Computed properties of SbGa3Se4Te2 (Cm)

This crystal was modelled from InGa3Se4Te2 (Cm; itself made from Ga2Se3 by substitution) by replacing In by Sb.

How was it computed?
Structure relaxed by r2SCAN in the program VASP. Also run on that structure: the hybrid HSE06 (VASP). Relaxed separately: PBEsol (GPAW) and the machine-learned potential PET-OMAD-S+D3(BJ).

Computing times, on virtual CPUs of a shared Intel Xeon server
Method | k-points | One run
r2SCAN (VASP) | 7×7×7 | not given
r2SCAN (GPAW) | 7×7×7 | 42 min on 8 CPUs
PBEsol (GPAW) | 7×7×7 | 7.2 min on 8 CPUs
MS1 (VASP) | 7×7×7 | not given
HSE06 (VASP) | 4×4×4 | not given
PET-OMAD-S+D3(BJ) | n/a | under 1 s on 1 CPU
One run is the wall time to compute the 10-atom cell from scratch, at fixed geometry with those k-points, plus any analysis of its bands, orbitals and charges, which differs between methods.

Spin-orbit coupling is left out of the properties listed below, though the crystal holds Sb and Te.

Where are the atoms?
The crystal is monoclinic (Cm). Its primitive cell in extended XYZ format, in Å:
10
Lattice="0 -3.986 0 -6.7227 1.993 0.4703 -0.8832 1.993 -11.1032" pbc="T T T"
Ga -5.702 0 -9.963
Ga -2.51 -1.993 -4.299
Ga -1.723 0 -0.499
Se -1.716 0 -5.437
Se -1.227 -1.993 -9.659
Se -4.183 0 -0.253
Se -4.889 1.993 -4.15
Sb -5.724 1.993 -6.54
Te -4.038 0 -7.882
Te -1.055 -1.993 -2.06

Sb has 2 Se at 2.53 to 3.14 and 2 Te at 2.94 Å.

What is known of its stability?
At 0 K, PET-OMAD-S+D3(BJ) finds it unstable against strain.

What does the calculation predict?
Property | r2SCAN | HSE06 | PBEsol | PET-OMAD-S+D3(BJ)
Band gap (eV) | 0.93 | 1.37 | 0.53 | n/a
Formation energy (eV/atom) | −0.446 | n/a | −0.334 | −0.285
Volume per atom (Å³) | 29.92 | n/a | 28.29 | 26.01
Harmonic-mean electron mass (m_e) | 0.568 | n/a | 0.454 | n/a

In r2SCAN the gap is indirect; the valence edge is mainly Se p; the conduction edge is mainly Sb p and Te p.